Relaxed structures: Ga6NP5

In Ga6NP5, every P atom was replaced by As or Sb. Each began in the structure of Ga6NP5, and the atoms and the lattice relaxed within its symmetry.

Ga6NP5 (P3m1), relaxed in PBEsol (VASP):
{"group": "P3m1", "cell": {"a": 3.75, "c": 18.346}, "sites": [["Ga", "1a", 0, 0, 0.5171], ["Ga", "1a", 0, 0, 0.9969], ["Ga", "1b", "1/3", "2/3", 0.1701], ["Ga", "1b", "1/3", "2/3", 0.6511], ["Ga", "1c", "2/3", "1/3", 0.3432], ["Ga", "1c", "2/3", "1/3", 0.8239], ["N", "1a", 0, 0, 0.6235], ["P", "1a", 0, 0, 0.1247], ["P", "1b", "1/3", "2/3", 0.2978], ["P", "1b", "1/3", "2/3", 0.7793], ["P", "1c", "2/3", "1/3", 0.4707], ["P", "1c", "2/3", "1/3", 0.9517]]}

Ga6NAs5 (P3m1), unstable to distortion according to a learned potential, relaxed in r2SCAN (VASP):
{"group": "P3m1", "cell": {"a": 3.897, "c": 19.019}, "sites": [["As", "1a", 0, 0, 0.1248], ["As", "1b", "1/3", "2/3", 0.299], ["As", "1b", "1/3", "2/3", 0.7771], ["As", "1c", "2/3", "1/3", 0.473], ["As", "1c", "2/3", "1/3", 0.9506], ["Ga", "1a", 0, 0, 0.5203], ["Ga", "1a", 0, 0, 0.9963], ["Ga", "1b", "1/3", "2/3", 0.1706], ["Ga", "1b", "1/3", "2/3", 0.6485], ["Ga", "1c", "2/3", "1/3", 0.345], ["Ga", "1c", "2/3", "1/3", 0.822], ["N", "1a", 0, 0, 0.6228]]}

Ga6NAs5 (P3m1), unstable to distortion according to a learned potential, relaxed in PBEsol (VASP):
{"group": "P3m1", "cell": {"a": 3.89, "c": 19.025}, "sites": [["As", "1a", 0, 0, 0.1246], ["As", "1b", "1/3", "2/3", 0.2989], ["As", "1b", "1/3", "2/3", 0.7769], ["As", "1c", "2/3", "1/3", 0.4729], ["As", "1c", "2/3", "1/3", 0.9505], ["Ga", "1a", 0, 0, 0.5211], ["Ga", "1a", 0, 0, 0.9963], ["Ga", "1b", "1/3", "2/3", 0.1707], ["Ga", "1b", "1/3", "2/3", 0.6479], ["Ga", "1c", "2/3", "1/3", 0.3453], ["Ga", "1c", "2/3", "1/3", 0.8219], ["N", "1a", 0, 0, 0.623]]}

Ga6NSb5 (P3m1), unstable to distortion according to a learned potential, relaxed in r2SCAN (VASP):
{"group": "P3m1", "cell": {"a": 4.198, "c": 20.476}, "sites": [["Ga", "1a", 0, 0, 0.5278], ["Ga", "1a", 0, 0, 0.9953], ["Ga", "1b", "1/3", "2/3", 0.1714], ["Ga", "1b", "1/3", "2/3", 0.6431], ["Ga", "1c", "2/3", "1/3", 0.348], ["Ga", "1c", "2/3", "1/3", 0.8193], ["N", "1a", 0, 0, 0.6215], ["Sb", "1a", 0, 0, 0.1246], ["Sb", "1b", "1/3", "2/3", 0.3004], ["Sb", "1b", "1/3", "2/3", 0.7736], ["Sb", "1c", "2/3", "1/3", 0.4761], ["Sb", "1c", "2/3", "1/3", 0.9488]]}

Ga6NSb5 (P3m1), unstable to distortion according to a learned potential, relaxed in PBEsol (VASP):
{"group": "P3m1", "cell": {"a": 4.177, "c": 20.449}, "sites": [["Ga", "1a", 0, 0, 0.5284], ["Ga", "1a", 0, 0, 0.9956], ["Ga", "1b", "1/3", "2/3", 0.1718], ["Ga", "1b", "1/3", "2/3", 0.6421], ["Ga", "1c", "2/3", "1/3", 0.3485], ["Ga", "1c", "2/3", "1/3", 0.8192], ["N", "1a", 0, 0, 0.6219], ["Sb", "1a", 0, 0, 0.1244], ["Sb", "1b", "1/3", "2/3", 0.3004], ["Sb", "1b", "1/3", "2/3", 0.773], ["Sb", "1c", "2/3", "1/3", 0.4762], ["Sb", "1c", "2/3", "1/3", 0.9484]]}

Ga6NAs5 (P3m1), held on the lattice of Ga6NP5, relaxed in r2SCAN (VASP):
{"group": "P3m1", "cell": {"a": 3.76, "c": 18.378}, "sites": [["As", "1a", 0, 0, 0.1242], ["As", "1b", "1/3", "2/3", 0.2988], ["As", "1b", "1/3", "2/3", 0.7762], ["As", "1c", "2/3", "1/3", 0.473], ["As", "1c", "2/3", "1/3", 0.9498], ["Ga", "1a", 0, 0, 0.5209], ["Ga", "1a", 0, 0, 0.9961], ["Ga", "1b", "1/3", "2/3", 0.1708], ["Ga", "1b", "1/3", "2/3", 0.6479], ["Ga", "1c", "2/3", "1/3", 0.3453], ["Ga", "1c", "2/3", "1/3", 0.8216], ["N", "1a", 0, 0, 0.6252]]}

Ga6NAs5 (P3m1), held on the lattice of Ga6NP5, relaxed in PBEsol (VASP):
{"group": "P3m1", "cell": {"a": 3.75, "c": 18.346}, "sites": [["As", "1a", 0, 0, 0.124], ["As", "1b", "1/3", "2/3", 0.2987], ["As", "1b", "1/3", "2/3", 0.7758], ["As", "1c", "2/3", "1/3", 0.4732], ["As", "1c", "2/3", "1/3", 0.9496], ["Ga", "1a", 0, 0, 0.5217], ["Ga", "1a", 0, 0, 0.9961], ["Ga", "1b", "1/3", "2/3", 0.1709], ["Ga", "1b", "1/3", "2/3", 0.6472], ["Ga", "1c", "2/3", "1/3", 0.3457], ["Ga", "1c", "2/3", "1/3", 0.8214], ["N", "1a", 0, 0, 0.6258]]}
